Relaxed structures: InGaAl2N4

In InGaAl2N4, every In atom was replaced by Sc, As, Y or Sb. Each began in the structure of InGaAl2N4, and the atoms and the lattice relaxed within its symmetry.

YGaAl2N4 (Pm), held on the lattice of InGaAl2N4, relaxed in PBEsol (VASP):
{"group": "Pm", "cell": {"a": 5.253, "b": 3.219, "c": 5.616, "beta": 90.15}, "sites": [["Al", "1a", 0.9938, 0, 0.3422], ["Al", "1b", 0.9993, 0.5, 0.8249], ["Ga", "1a", 0.5019, 0, 0.6682], ["N", "1a", 0.1253, 0, 0.6688], ["N", "1a", 0.6456, 0, 0.3646], ["N", "1b", 0.0713, 0.5, 0.1642], ["N", "1b", 0.6438, 0.5, 0.8027], ["Y", "1b", 0.5026, 0.5, 0.1644]]}
